Computed properties of Ge3S2Se3Te (P3m1)

This crystal was modelled from Hf3S2Se3Te (P3m1; itself made from HfSe2 by substitution) by replacing Hf by Ge.

Method
Structure relaxed by rVV10 in our DFT code. Also run on that structure: the hybrid HSE06 (our DFT code) and the hybrid HSE12s+SOC (our DFT code).

Computing times, on virtual CPUs of a shared AMD EPYC server
Method | k-points | One run
rVV10 (our DFT code) | 9×9×2 | 37 s on 1 CPU
r2SCAN+rVV10 (our DFT code) | 9×9×2 | 29 s on 1 CPU
r2SCAN-L (VASP) | 9×9×2 | not given
HSE06 (our DFT code) | 9×9×2 | 68 s on 6 CPUs
HSE12s+SOC (our DFT code) | 9×9×2 | 4.7 min on 16 CPUs
One run is the wall time to compute the 9-atom cell from scratch, at fixed geometry with those k-points, plus any analysis of its bands, orbitals and charges, which differs between methods.

The formation energy's elemental references include the S8 molecule. HSE06 tends to make a metal's bands too wide and its moments too large, so a GGA is often nearer to measurement. HSE12s+SOC tends to make a metal's bands too wide and its moments too large, so a GGA is often nearer to measurement. HSE12s is a refit of the screened hybrid HSE06, with more exact exchange of half the range. The density of states is a broadened average over interpolated bands, and can be 20% or more from the value at the Fermi level itself. The geometry comes from the rVV10 functional, which tends to make lattice constants too large, by up to about 3%.

Structure
data_Ge3S2Se3Te
_symmetry_space_group_name_H-M 'P3m1'
_symmetry_Int_Tables_number 156
_cell_length_a 3.618
_cell_length_b 3.618
_cell_length_c 18.639
_cell_angle_alpha 90
_cell_angle_beta 90
_cell_angle_gamma 120
loop_
_atom_site_label
_atom_site_fract_x
_atom_site_fract_y
_atom_site_fract_z
S1 0.6667 0.3333 0.249
S2 0.6667 0.3333 0.9325
Se1 0.3333 0.6667 0.091
Se2 0.6667 0.3333 0.5673
Se3 0.3333 0.6667 0.4071
Te1 0.3333 0.6667 0.7735
Ge1 0 0 0.0088
Ge2 0 0 0.3237
Ge3 0 0 0.6471

Properties
Property | Method and value
Formation energy (eV/atom) | rVV10 gives −0.116
Volume per atom (Å³) | rVV10 gives 23.48
Density of states at E_F (states/eV per atom) | rVV10 gives 0.34, HSE06 gives 0.24, HSE12s+SOC gives 0.24
Highest phonon at Γ (cm⁻¹) | rVV10 gives 325

It has no band gap in rVV10, and the states at the Fermi level are mainly Te p and Se p. It has none in HSE06 or HSE12s+SOC either. Local-orbital LDA in the program SIESTA disagrees on the volume per atom, giving 21.48 Å³.

Stability
At 0 K, rVV10 finds a vibration that is very soft or unstable.